Relaxed structures: InGaAl2O6

A uniaxial stress strained InGaAl2O6 along [0001]. Positive strain is tensile. Indices refer to the conventional cell of the ordered crystal (R-3). The atoms and the rest of the lattice relaxed, so that the only stress is the imposed one.

InGaAl2O6 (R-3), relaxed in PBEsol:
{"group": "R-3", "cell": {"a": 5.089, "c": 14.152}, "sites": [["Al", "6c", 0, 0, 0.3111], ["Ga", "3b", 0, 0, 0.5], ["In", "3a", 0, 0, 0], ["O", "18f", 0.0236, 0.7159, 0.4075]]}

InGaAl2O6 (R-3), relaxed in r2SCAN+D3(BJ):
{"group": "R-3", "cell": {"a": 5.069, "c": 14.032}, "sites": [["Al", "6c", 0, 0, 0.3102], ["Ga", "3b", 0, 0, 0.5], ["In", "3a", 0, 0, 0], ["O", "18f", 0.0241, 0.3086, 0.4078]]}

InGaAl2O6 (R-3), -1% uniaxial strain along [0001], relaxed in r2SCAN:
{"group": "R-3", "cell": {"a": 5.089, "c": 13.948}, "sites": [["Al", "6c", 0, 0, 0.3097], ["Ga", "3b", 0, 0, 0.5], ["In", "3a", 0, 0, 0], ["O", "18f", 0.0238, 0.3085, 0.4079]]}

InGaAl2O6 (R-3), -1% uniaxial strain along [0001], relaxed in PBEsol:
{"group": "R-3", "cell": {"a": 5.097, "c": 14.01}, "sites": [["Al", "6c", 0, 0, 0.3103], ["Ga", "3b", 0, 0, 0.5], ["In", "3a", 0, 0, 0], ["O", "18f", 0.0232, 0.3078, 0.4078]]}

InGaAl2O6 (R-3), -0.5% uniaxial strain along [0001], relaxed in r2SCAN:
{"group": "R-3", "cell": {"a": 5.085, "c": 14.019}, "sites": [["Al", "6c", 0, 0, 0.31], ["Ga", "3b", 0, 0, 0.5], ["In", "3a", 0, 0, 0], ["O", "18f", 0.0239, 0.7155, 0.4077]]}

InGaAl2O6 (R-3), -0.5% uniaxial strain along [0001], relaxed in PBEsol:
{"group": "R-3", "cell": {"a": 5.093, "c": 14.081}, "sites": [["Al", "6c", 0, 0, 0.3107], ["Ga", "3b", 0, 0, 0.5], ["In", "3a", 0, 0, 0], ["O", "18f", 0.0234, 0.3077, 0.4077]]}

InGaAl2O6 (R-3), +0.5% uniaxial strain along [0001], relaxed in r2SCAN:
{"group": "R-3", "cell": {"a": 5.077, "c": 14.16}, "sites": [["Al", "6c", 0, 0, 0.3108], ["Ga", "3b", 0, 0, 0.5], ["In", "3a", 0, 0, 0], ["O", "18f", 0.0242, 0.3082, 0.4074]]}

InGaAl2O6 (R-3), +0.5% uniaxial strain along [0001], relaxed in PBEsol:
{"group": "R-3", "cell": {"a": 5.085, "c": 14.222}, "sites": [["Al", "6c", 0, 0, 0.3114], ["Ga", "3b", 0, 0, 0.5], ["In", "3a", 0, 0, 0], ["O", "18f", 0.0237, 0.7162, 0.4073]]}

InGaAl2O6 (R-3), +1% uniaxial strain along [0001], relaxed in r2SCAN:
{"group": "R-3", "cell": {"a": 5.074, "c": 14.23}, "sites": [["Al", "6c", 0, 0, 0.3112], ["Ga", "3b", 0, 0, 0.5], ["In", "3a", 0, 0, 0], ["O", "18f", 0.0244, 0.7163, 0.4072]]}

InGaAl2O6 (R-3), +1% uniaxial strain along [0001], relaxed in PBEsol:
{"group": "R-3", "cell": {"a": 5.081, "c": 14.293}, "sites": [["Al", "6c", 0, 0, 0.3118], ["Ga", "3b", 0, 0, 0.5], ["In", "3a", 0, 0, 0], ["O", "18f", 0.0239, 0.3074, 0.4072]]}

InGaAl2O6 (R-3), +1% uniaxial strain along [0001], relaxed in r2SCAN+D3(BJ):
{"group": "R-3", "cell": {"a": 5.062, "c": 14.173}, "sites": [["Al", "6c", 0, 0, 0.311], ["Ga", "3b", 0, 0, 0.5], ["In", "3a", 0, 0, 0], ["O", "18f", 0.0244, 0.716, 0.4075]]}

InGaAl2O6 (R-3), +1% uniaxial strain along [0001], other dimensions held, relaxed in r2SCAN:
{"group": "R-3", "cell": {"a": 5.081, "c": 14.23}, "sites": [["Al", "6c", 0, 0, 0.3111], ["Ga", "3b", 0, 0, 0.5], ["In", "3a", 0, 0, 0], ["O", "18f", 0.0243, 0.308, 0.4072]]}

InGaAl2O6 (R-3), +1% uniaxial strain along [0001], other dimensions held, relaxed in PBEsol:
{"group": "R-3", "cell": {"a": 5.089, "c": 14.293}, "sites": [["Al", "6c", 0, 0, 0.3118], ["Ga", "3b", 0, 0, 0.5], ["In", "3a", 0, 0, 0], ["O", "18f", 0.0238, 0.7165, 0.4071]]}
